Relaxed structures: Be2Zn4S3Se3

In Be2Zn4S3Se3, one S atom in 9 (site 1 of 3) was replaced by P or Cl. All runs used one cell of 36 atoms, in which the atoms and the lattice relaxed.

Be2Zn4S3Se3 (P1), relaxed in PBEsol (VASP):
36
Lattice="1.7289 -3.7648 -7.3405 8.2161 5.6475 0.0008 8.2159 -5.6471 0.0008" pbc="T T T"
Be 9.972 -5.647 -7.199
Be 9.972 -1.882 -7.199
Be 9.973 1.883 -7.199
S 11.079 -7.529 -6.904
S 11.079 -3.764 -6.904
S 11.079 0 -6.904
Zn 7.011 -3.764 -6.099
Zn 15.227 -1.881 -6.098
Zn 7.011 0.001 -6.099
S 8.339 -5.647 -5.878
S 16.555 -3.764 -5.878
S 8.339 -1.882 -5.878
Be 12.012 -3.765 -4.962
Be 3.796 -1.882 -4.963
Be 12.012 0 -4.962
Se 5.042 -3.765 -4.677
Se 13.258 -1.882 -4.677
Se 5.042 0 -4.677
Zn 9.213 -5.648 -3.742
Zn 9.213 -1.883 -3.742
Zn 9.213 1.882 -3.742
S 10.512 -3.765 -3.481
S 2.296 -1.883 -3.482
S 10.512 -0.001 -3.481
Zn 6.065 -3.765 -2.478
Zn 14.282 -1.882 -2.477
Zn 6.066 0 -2.478
Se 7.513 -5.647 -2.005
Se 7.513 -1.882 -2.005
Se 7.514 1.882 -2.005
Zn 11.031 -3.764 -1.199
Zn 2.815 -1.882 -1.2
Zn 11.031 0.001 -1.199
Se 12.471 -1.882 -0.913
Se 4.255 0 -0.913
Se 12.471 1.883 -0.913

P substituting for S (site 1 of 3) in Be2Zn4S3Se3 (P1), 1 in 9, spin-polarized, relaxed in PBEsol (VASP):
36
Lattice="1.7409 -3.7651 -7.3538 8.2283 5.6387 -0.0051 8.2292 -5.6401 -0.0134" pbc="T T T"
Be 10.002 -5.648 -7.225
Be 9.992 -1.886 -7.219
Be 9.989 1.877 -7.218
S 11.116 -7.526 -6.968
S 11.109 -3.765 -6.933
S 11.094 -0.006 -6.906
Zn 7.04 -3.774 -6.108
Zn 15.272 -1.884 -6.109
Zn 7.038 0.003 -6.113
S 8.373 -5.645 -5.896
S 16.594 -3.764 -5.897
S 8.358 -1.885 -5.895
Be 12.037 -3.762 -4.99
Be 3.814 -1.886 -5.018
Be 12.03 -0.007 -4.973
Se 5.067 -3.772 -4.699
Se 13.29 -1.884 -4.698
Se 5.066 0.002 -4.701
Zn 9.223 -1.884 -3.755
Zn 9.262 -5.666 -3.737
Zn 9.263 1.898 -3.731
S 10.534 -3.751 -3.51
P 2.332 -1.884 -3.496
S 10.531 -0.017 -3.486
Zn 6.046 -3.754 -2.485
Zn 14.315 -1.882 -2.496
Zn 6.051 -0.009 -2.49
Se 7.514 -5.625 -2.021
Se 7.52 -1.881 -2.02
Se 7.516 1.862 -2.012
Zn 11.057 -3.768 -1.238
Zn 2.744 -1.878 -1.243
Zn 11.056 0.006 -1.211
Se 12.499 -1.882 -0.931
Se 4.258 -0.02 -0.909
Se 12.483 1.9 -0.909

Cl substituting for S (site 1 of 3) in Be2Zn4S3Se3 (P1), 1 in 9, relaxed in PBEsol (VASP):
36
Lattice="1.7796 -3.7574 -7.4639 8.1883 5.6462 -0.0674 8.1816 -5.6365 -0.0635" pbc="T T T"
Be 10.008 -5.631 -7.393
Be 9.998 1.886 -7.35
Be 9.979 -1.88 -7.322
S 11.129 -7.518 -7.169
S 11.098 -3.753 -7.072
S 11.002 0.002 -6.922
Zn 7.016 -3.769 -6.307
Zn 15.187 -1.85 -6.338
Zn 7.053 0.012 -6.259
S 16.539 -3.718 -6.085
S 8.373 -5.642 -6.049
S 8.343 -1.89 -6.015
Be 3.937 -1.878 -5.251
Be 12.022 -3.757 -5.144
Be 11.996 0.011 -5.061
Se 5.093 -3.765 -4.796
Se 13.258 -1.87 -4.848
Se 5.104 0.007 -4.8
Zn 9.11 -5.492 -3.88
Zn 9.214 -1.868 -3.871
Zn 9.117 1.753 -3.857
Cl 2.393 -1.87 -3.821
S 10.545 -3.746 -3.636
S 10.532 0.003 -3.544
Zn 14.231 -1.873 -2.629
Zn 6.051 -3.747 -2.541
Zn 6.067 -0.002 -2.545
Se 7.517 -5.652 -2.077
Se 7.531 -1.879 -2.095
Se 7.521 1.903 -2.057
Zn 11.032 -3.771 -1.343
Zn 10.999 0.028 -1.245
Zn 2.619 -1.884 -1.098
Se 12.448 -1.868 -1.024
Se 4.222 -0.065 -1.011
Se 12.412 1.941 -1.046
